Relaxed structures: In4Sb3As

In In4Sb3As, one As atom in 4 was replaced by N, Si or Se. All runs used one cell of 32 atoms, in which the atoms and the lattice relaxed.

N substituting for As in In4Sb3As (P-43m), 1 in 4, relaxed in PBE (VASP):
{"group": "I-43m", "cell": {"a": 12.896}, "sites": [["As", "6b", 0, 0, 0.5], ["In", "8c", 0.1022, 0.1022, 0.1022], ["In", "24g", 0.1214, 0.3769, 0.3769], ["N", "2a", 0, 0, 0], ["Sb", "24g", 0.0018, 0.2443, 0.2443]]}

Si substituting for As in In4Sb3As (P-43m), 1 in 4, relaxed in PBE (VASP):
{"group": "I-43m", "cell": {"a": 13.033}, "sites": [["As", "6b", 0, 0, 0.5], ["In", "8c", 0.1169, 0.1169, 0.1169], ["In", "24g", 0.1203, 0.1203, 0.6219], ["Sb", "24g", 0.002, 0.2497, 0.2497], ["Si", "2a", 0, 0, 0]]}

Se substituting for As in In4Sb3As (P-43m), 1 in 4, relaxed in PBE (VASP):
{"group": "I-43m", "cell": {"a": 13.102}, "sites": [["As", "6b", 0, 0, 0.5], ["In", "8c", 0.126, 0.126, 0.126], ["In", "24g", 0.1198, 0.3793, 0.3793], ["Sb", "24g", 0.0021, 0.2506, 0.7494], ["Se", "2a", 0, 0, 0]]}
